Relaxed structures: SnPbSTe

In SnPbSTe, one Pb atom in 7 was replaced by Al, Ga or In. All runs used one cell of 28 atoms, in which the atoms and the lattice relaxed.

SnPbSTe (R3m), relaxed in PBE (our DFT code):
{"group": "R3m", "cell": {"a": 4.387, "c": 22.088}, "sites": [["Pb", "3a", 0, 0, 0.499], ["S", "3a", 0, 0, 0.2296], ["Sn", "3a", 0, 0, 0.9815], ["Te", "3a", 0, 0, 0.727]]}

SnPbSTe (R3m), relaxed in LDA (VASP):
{"group": "R3m", "cell": {"a": 4.276, "c": 20.954}, "sites": [["Pb", "3a", 0, 0, 0.5087], ["S", "3a", 0, 0, 0.7598], ["Sn", "3a", 0, 0, 0.0272], ["Te", "3a", 0, 0, 0.2673]]}

SnPbSTe (R3m), relaxed in r2SCAN (our DFT code):
{"group": "R3m", "cell": {"a": 4.357, "c": 22.172}, "sites": [["Pb", "3a", 0, 0, 0.5], ["S", "3a", 0, 0, 0.2283], ["Sn", "3a", 0, 0, 0.9826], ["Te", "3a", 0, 0, 0.726]]}

Al substituting for Pb in SnPbSTe (R3m), 1 in 7, relaxed in PBE (our DFT code):
{"group": "R3", "cell": {"a": 11.721, "c": 21.067}, "sites": [["Al", "3a", 0, 0, 0.7738], ["Pb", "9b", 0.0405, 0.804, 0.4472], ["Pb", "9b", 0.1434, 0.4267, 0.7866], ["S", "3a", 0, 0, 0.0308], ["S", "9b", 0.0255, 0.8402, 0.7136], ["S", "9b", 0.1312, 0.4188, 0.0332], ["Sn", "3a", 0, 0, 0.2999], ["Sn", "9b", 0.0683, 0.8342, 0.9644], ["Sn", "9b", 0.1459, 0.4413, 0.3032], ["Te", "3a", 0, 0, 0.5352], ["Te", "9b", 0.0546, 0.8129, 0.2096], ["Te", "9b", 0.1634, 0.4531, 0.5308]]}

Al substituting for Pb in SnPbSTe (R3m), 1 in 7, relaxed in LDA (VASP):
{"group": "R3", "cell": {"a": 11.389, "c": 20.345}, "sites": [["Al", "3a", 0, 0, 0.3614], ["Pb", "9b", 0.0537, 0.2412, 0.0221], ["Pb", "9b", 0.1385, 0.7111, 0.3586], ["S", "3a", 0, 0, 0.1017], ["S", "9b", 0.0455, 0.244, 0.7687], ["S", "9b", 0.1716, 0.6949, 0.0899], ["Sn", "3a", 0, 0, 0.8368], ["Sn", "9b", 0.0368, 0.2297, 0.5039], ["Sn", "9b", 0.1537, 0.7244, 0.8375], ["Te", "3a", 0, 0, 0.5994], ["Te", "9b", 0.0428, 0.2156, 0.2682], ["Te", "9b", 0.1459, 0.7207, 0.5937]]}

Al substituting for Pb in SnPbSTe (R3m), 1 in 7, relaxed in r2SCAN (our DFT code):
{"group": "R3", "cell": {"a": 11.713, "c": 20.859}, "sites": [["Al", "3a", 0, 0, 0.2253], ["Pb", "9b", 0.0529, 0.241, 0.8788], ["Pb", "9b", 0.1351, 0.7042, 0.2198], ["S", "3a", 0, 0, 0.9712], ["S", "9b", 0.043, 0.258, 0.6339], ["S", "9b", 0.1739, 0.6897, 0.9534], ["Sn", "3a", 0, 0, 0.7022], ["Sn", "9b", 0.0352, 0.2215, 0.3627], ["Sn", "9b", 0.1729, 0.7402, 0.7012], ["Te", "3a", 0, 0, 0.4689], ["Te", "9b", 0.0436, 0.2146, 0.1369], ["Te", "9b", 0.1495, 0.7245, 0.4558]]}

Ga substituting for Pb in SnPbSTe (R3m), 1 in 7, relaxed in PBE (our DFT code):
{"group": "R3", "cell": {"a": 11.552, "c": 21.503}, "sites": [["Ga", "3a", 0, 0, 0.2273], ["Pb", "9b", 0.05, 0.2394, 0.887], ["Pb", "9b", 0.1446, 0.72, 0.2211], ["S", "3a", 0, 0, 0.9598], ["S", "9b", 0.0476, 0.2392, 0.6269], ["S", "9b", 0.1439, 0.7185, 0.9608], ["Sn", "3a", 0, 0, 0.7037], ["Sn", "9b", 0.0365, 0.2376, 0.3725], ["Sn", "9b", 0.1358, 0.7077, 0.7018], ["Te", "3a", 0, 0, 0.457], ["Te", "9b", 0.0463, 0.232, 0.124], ["Te", "9b", 0.1424, 0.7148, 0.455]]}

Ga substituting for Pb in SnPbSTe (R3m), 1 in 7, relaxed in LDA (VASP):
{"group": "R3", "cell": {"a": 11.254, "c": 20.823}, "sites": [["Ga", "3a", 0, 0, 0.7751], ["Pb", "9b", 0.0528, 0.8101, 0.4468], ["Pb", "9b", 0.1437, 0.4258, 0.7807], ["S", "3a", 0, 0, 0.0375], ["S", "9b", 0.0469, 0.8158, 0.7053], ["S", "9b", 0.1427, 0.4279, 0.0375], ["Sn", "3a", 0, 0, 0.2986], ["Sn", "9b", 0.0432, 0.8047, 0.9662], ["Sn", "9b", 0.1348, 0.4302, 0.2964], ["Te", "3a", 0, 0, 0.5416], ["Te", "9b", 0.0488, 0.8096, 0.2098], ["Te", "9b", 0.149, 0.4378, 0.5415]]}

Ga substituting for Pb in SnPbSTe (R3m), 1 in 7, relaxed in r2SCAN (our DFT code):
{"group": "R3", "cell": {"a": 11.465, "c": 21.534}, "sites": [["Ga", "3a", 0, 0, 0.2306], ["Pb", "9b", 0.0506, 0.2404, 0.889], ["Pb", "9b", 0.143, 0.7194, 0.2234], ["S", "3a", 0, 0, 0.9578], ["S", "9b", 0.0479, 0.2385, 0.6242], ["S", "9b", 0.1499, 0.7171, 0.9582], ["Sn", "3a", 0, 0, 0.7054], ["Sn", "9b", 0.0377, 0.2359, 0.3736], ["Sn", "9b", 0.1379, 0.7094, 0.7043], ["Te", "3a", 0, 0, 0.456], ["Te", "9b", 0.0458, 0.2325, 0.1218], ["Te", "9b", 0.1424, 0.7146, 0.4539]]}

In substituting for Pb in SnPbSTe (R3m), 1 in 7, relaxed in PBE (our DFT code):
{"group": "R3", "cell": {"a": 11.597, "c": 21.587}, "sites": [["In", "3a", 0, 0, 0.7735], ["Pb", "9b", 0.0519, 0.8124, 0.4455], ["Pb", "9b", 0.1441, 0.4289, 0.7787], ["S", "3a", 0, 0, 0.0407], ["S", "9b", 0.0527, 0.8037, 0.7054], ["S", "9b", 0.1407, 0.4273, 0.0403], ["Sn", "3a", 0, 0, 0.2959], ["Sn", "9b", 0.0408, 0.8021, 0.9645], ["Sn", "9b", 0.133, 0.4267, 0.2937], ["Te", "3a", 0, 0, 0.5442], ["Te", "9b", 0.0478, 0.8094, 0.2123], ["Te", "9b", 0.1453, 0.4307, 0.5431]]}

In substituting for Pb in SnPbSTe (R3m), 1 in 7, relaxed in LDA (VASP):
{"group": "R3", "cell": {"a": 11.29, "c": 20.841}, "sites": [["In", "3a", 0, 0, 0.2227], ["Pb", "9b", 0.0493, 0.2386, 0.8866], ["Pb", "9b", 0.1437, 0.7171, 0.2198], ["S", "3a", 0, 0, 0.9633], ["S", "9b", 0.0485, 0.2398, 0.63], ["S", "9b", 0.1472, 0.7138, 0.9616], ["Sn", "3a", 0, 0, 0.7011], ["Sn", "9b", 0.0409, 0.2375, 0.3694], ["Sn", "9b", 0.1389, 0.7102, 0.7008], ["Te", "3a", 0, 0, 0.458], ["Te", "9b", 0.0455, 0.2334, 0.1247], ["Te", "9b", 0.1426, 0.7151, 0.4569]]}

In substituting for Pb in SnPbSTe (R3m), 1 in 7, relaxed in r2SCAN (our DFT code):
{"group": "R3", "cell": {"a": 11.534, "c": 21.507}, "sites": [["In", "3a", 0, 0, 0.7721], ["Pb", "9b", 0.0519, 0.8125, 0.4443], ["Pb", "9b", 0.1438, 0.429, 0.7776], ["S", "3a", 0, 0, 0.042], ["S", "9b", 0.0529, 0.803, 0.7066], ["S", "9b", 0.1399, 0.4267, 0.0418], ["Sn", "3a", 0, 0, 0.2949], ["Sn", "9b", 0.0397, 0.8012, 0.9637], ["Sn", "9b", 0.133, 0.4267, 0.2924], ["Te", "3a", 0, 0, 0.5451], ["Te", "9b", 0.0481, 0.8097, 0.2136], ["Te", "9b", 0.1457, 0.4307, 0.5437]]}
